Tetragonal TaSiNi12Ga2 from first principles

TaSiNi12Ga2 was modelled from WNi6Ga (P4/mmm) by replacing 50% of the W by Ta in an ordered pattern, then replacing W by Si.

How was it computed?
Structure relaxed by r2SCAN in the program VASP. Relaxed separately: PBEsol (VASP) and the machine-learned potential MACE-MPA-0.

Computing times, on virtual CPUs of a shared AMD EPYC server
Method | k-points | One run
r2SCAN (VASP) | 6×6×6 | not given
r2SCAN (GPAW) | 6×6×6 | 34 min on 8 CPUs
PBEsol (VASP) | 6×6×6 | not given
MACE-MPA-0 | n/a | under 1 s on 1 CPU
One run is the wall time to compute the 16-atom cell from scratch, at fixed geometry with those k-points, plus any analysis of its bands, orbitals and charges, which differs between methods.

The properties listed below are for a state with no moment on Ni. The density of states is a broadened average over interpolated bands, and can be 20% or more from the value at the Fermi level itself.

What does the calculation predict?
Formation energy (eV/atom): r2SCAN gives −0.338, PBEsol gives −0.400, MACE-MPA-0 gives −0.354
Volume per atom (Å³): r2SCAN gives 11.15, PBEsol gives 11.06, MACE-MPA-0 gives 11.53
Bulk modulus (GPa): MACE-MPA-0 gives 191
Density of states within 0.4 eV of E_F (states/eV per atom): r2SCAN gives 0.71, PBEsol gives 0.75

It has no band gap in r2SCAN, and the states at the Fermi level are mainly Ni d.

What is known of its stability?
At 0 K, MACE-MPA-0 finds no imaginary vibration in a supercell of 64 atoms.

Where are the atoms?
{"space_group": "I4/mmm (No. 139)", "abc_angstrom": [5.048, 5.048, 13.994], "angles": [90, 90, 90], "sites": [["Ni", "4c", 0, 0.5, 0], ["Ni", "4d", 0, 0.5, 0.25], ["Ni", "16m", 0.257, 0.257, 0.1241], ["Ga", "4e", 0, 0, 0.2428], ["Ta", "2a", 0, 0, 0], ["Si", "2b", 0, 0, 0.5]]}